Relaxed structures: Nb3Pt

One point defect at a time was put into Nb3Pt: Nb-on-Pt antisite; H interstitial. The perfect cell has 32 atoms. Its lattice was held, and the atoms relaxed.

A neutral Nb-on-Pt antisite in Nb3Pt (Pm-3n), 32-atom cell, relaxed in PBEsol (VASP):
{"group": "Im-3", "cell": {"a": 10.256}, "sites": [["Nb", "2a", 0, 0, 0], ["Nb", "24g", 0, 0.1257, 0.2509], ["Nb", "24g", 0, 0.3756, 0.2514], ["Pt", "6b", 0, 0, 0.5], ["Pt", "8c", 0.25, 0.25, 0.25]]}

A neutral H interstitial in Nb3Pt (Pm-3n), 32-atom cell, relaxed in PBEsol (VASP):
{"group": "R3", "cell": {"a": 14.504, "c": 8.882}, "sites": [["H", "3a", 0, 0, 0.3028], ["Nb", "9b", 0.0002, 0.1286, 0.7508], ["Nb", "9b", 0.0005, 0.875, 0.2482], ["Nb", "9b", 0.0417, 0.3335, 0.5834], ["Nb", "9b", 0.0417, 0.7081, 0.0827], ["Nb", "9b", 0.042, 0.834, 0.5811], ["Nb", "9b", 0.0426, 0.2096, 0.0834], ["Nb", "9b", 0.165, 0.4563, 0.0815], ["Nb", "9b", 0.1667, 0.7078, 0.5837], ["Pt", "3a", 0, 0, 0.5201], ["Pt", "3a", 0, 0, 0.9893], ["Pt", "9b", 0.1658, 0.8325, 0.8313], ["Pt", "9b", 0.1663, 0.8322, 0.3338]]}
